Relaxed structures: MgFe2Pd9

In MgFe2Pd9, every Fe atom was replaced by Cr, Co or Ru. Each began in the structure of MgFe2Pd9, and the atoms and the lattice relaxed within its symmetry.

MgFe2Pd9 (I4/mmm), spin-polarized, relaxed in r2SCAN:
{"group": "I4/mmm", "cell": {"a": 5.499, "c": 23.212}, "sites": [["Fe", "4e", 0, 0, 0.2495], ["Fe", "4e", 0, 0, 0.417], ["Mg", "4e", 0, 0, 0.0833], ["Pd", "4d", 0, 0.5, 0.25], ["Pd", "8g", 0, 0.5, 0.0842], ["Pd", "8h", 0.245, 0.245, 0.5], ["Pd", "16m", 0.2473, 0.2473, 0.3316]]}

MgFe2Pd9 (I4/mmm), spin-polarized, relaxed in PBEsol:
{"group": "I4/mmm", "cell": {"a": 5.45, "c": 23.044}, "sites": [["Fe", "4e", 0, 0, 0.2496], ["Fe", "4e", 0, 0, 0.417], ["Mg", "4e", 0, 0, "1/12"], ["Pd", "4d", 0, 0.5, 0.25], ["Pd", "8g", 0, 0.5, 0.0843], ["Pd", "8h", 0.2446, 0.2446, 0.5], ["Pd", "16m", 0.2471, 0.2471, 0.3315]]}

MgCr2Pd9 (I4/mmm), spin-polarized, not the ground state, relaxed in PBEsol:
{"group": "I4/mmm", "cell": {"a": 5.455, "c": 23.12}, "sites": [["Cr", "4e", 0, 0, 0.2482], ["Cr", "4e", 0, 0, 0.4157], ["Mg", "4e", 0, 0, 0.0833], ["Pd", "4d", 0, 0.5, 0.25], ["Pd", "8g", 0, 0.5, 0.084], ["Pd", "8h", 0.2449, 0.2449, 0.5], ["Pd", "16m", 0.2476, 0.2476, 0.3319]]}

MgCo2Pd9 (I4/mmm), spin-polarized, relaxed in PBEsol:
{"group": "I4/mmm", "cell": {"a": 5.417, "c": 23.04}, "sites": [["Co", "4e", 0, 0, 0.2479], ["Co", "4e", 0, 0, 0.4155], ["Mg", "4e", 0, 0, 0.0834], ["Pd", "4d", 0, 0.5, 0.25], ["Pd", "8g", 0, 0.5, 0.0843], ["Pd", "8h", 0.2441, 0.2441, 0.5], ["Pd", "16m", 0.2469, 0.2469, 0.3314]]}
